Relaxed structures: Ag2HgGeSe3Te

Films of Ag2HgGeSe3Te with (010) faces were cut to different thicknesses. Each has the bulk's composition, and bare surfaces. Indices refer to the conventional cell of the ordered crystal (Cm). The in-plane lattice was held at the bulk's, and all atoms relaxed.

The (010) surface of Ag2HgGeSe3Te (Cm), 4.2 Å film, relaxed in r2SCAN:
8
Lattice="7.5458 -0.0496 0 -2.4518 7.0052 0 0 0 16.8815" pbc="T T F"
Se 3.41 1.7 6.368
Ag 1.744 3.414 7.032
Ge 3.99 1.013 8.441
Hg -0.618 2.127 8.441
Se -0.017 4.56 8.441
Te 3.633 6.547 8.441
Ag 1.744 3.414 9.849
Se 3.41 1.7 10.513

The (010) surface of Ag2HgGeSe3Te (Cm), 4.2 Å film, relaxed in PBEsol:
8
Lattice="7.4319 0 0 -2.3694 6.917 0 0 0 16.8815" pbc="T T F"
Se 3.383 1.729 6.354
Ag 1.717 3.384 7.044
Ge 3.947 1.039 8.441
Hg -0.595 2.084 8.441
Se -0.007 4.525 8.441
Te 3.65 6.461 8.441
Ag 1.717 3.384 9.838
Se 3.383 1.729 10.527

The (010) surface of Ag2HgGeSe3Te (Cm), 8.4 Å film, relaxed in r2SCAN:
16
Lattice="7.5458 -0.0496 0 -2.4518 7.0052 0 0 0 21.088" pbc="T T F"
Se 2.492 0.702 6.376
Ag 2.039 2.934 7.334
Te 6.305 0.72 7.84
Ge 3.732 0.092 8.21
Se 1.15 4.757 8.761
Hg 6.134 3.035 9.164
Se 2.741 1.193 10.182
Ag 0.152 0.51 10.271
Ag 2.699 3.987 10.817
Se 5.288 4.671 10.906
Hg 1.135 6.562 11.924
Se 6.149 1.23 12.327
Ge -1.267 3.62 12.878
Te 1.307 4.247 13.248
Ag 4.586 6.412 13.754
Se 5.039 4.18 14.712

The (010) surface of Ag2HgGeSe3Te (Cm), 8.4 Å film, relaxed in PBEsol:
16
Lattice="7.4319 0 0 -2.3694 6.917 0 0 0 21.088" pbc="T T F"
Se 2.335 0.698 6.458
Ag 1.939 2.893 7.439
Te 6.261 0.727 7.834
Ge 3.677 0.172 8.27
Se 1.177 4.728 8.863
Hg 6.234 3.085 9.107
Ag 0.17 0.445 10.236
Se 2.672 1.211 10.264
Se 5.203 4.67 10.824
Ag 2.701 3.903 10.852
Hg 1.333 6.544 11.981
Se 6.077 1.269 12.225
Ge -1.224 3.631 12.818
Te 1.36 4.185 13.254
Ag 4.471 6.351 13.649
Se 4.866 4.156 14.63

The (010) surface of Ag2HgGeSe3Te (Cm), 12.6 Å film, relaxed in r2SCAN:
24
Lattice="7.5458 -0.0496 0 -2.4518 7.0052 0 0 0 25.2945" pbc="T T F"
Se 2.543 0.697 6.411
Ag 2.116 2.941 7.274
Te 6.259 0.583 7.98
Ge 3.654 0.059 8.317
Se 0.937 4.693 8.531
Hg 6.144 3.013 9.085
Ag 2.626 3.625 10.233
Ag 0.086 0.452 10.393
Se 2.703 0.982 10.351
Se 5.079 4.599 10.799
Hg 3.766 0.008 12.647
Se 6.337 1.178 12.647
Ge 6.244 3.576 12.647
Te 1.241 4.209 12.647
Se 5.079 4.599 14.495
Ag 0.086 0.452 14.902
Se 2.703 0.982 14.943
Ag 2.626 3.625 15.061
Hg 6.144 3.013 16.21
Se 0.937 4.693 16.764
Ge 3.654 0.059 16.978
Te 6.259 0.583 17.314
Ag 2.116 2.941 18.02
Se 2.543 0.697 18.884

The (010) surface of Ag2HgGeSe3Te (Cm), 12.6 Å film, relaxed in PBEsol:
24
Lattice="7.4319 0 0 -2.3694 6.917 0 0 0 25.2945" pbc="T T F"
Se 2.304 0.593 6.47
Ag 1.966 2.845 7.276
Te 6.152 0.671 7.988
Ge 3.562 0.139 8.354
Se 1.117 4.648 8.663
Hg 6.304 3.139 9.044
Ag -0.01 0.445 10.399
Se 2.57 0.968 10.405
Ag 2.743 3.541 10.355
Se 5.045 4.627 10.768
Hg 3.755 0.046 12.647
Se 6.254 1.189 12.647
Ge 6.178 3.612 12.647
Te 1.295 4.175 12.647
Se 5.045 4.627 14.526
Ag -0.01 0.445 14.896
Se 2.57 0.968 14.89
Ag 2.743 3.541 14.94
Hg 6.304 3.139 16.251
Se 1.117 4.648 16.631
Ge 3.562 0.139 16.941
Te 6.152 0.671 17.307
Ag 1.966 2.845 18.018
Se 2.304 0.593 18.825
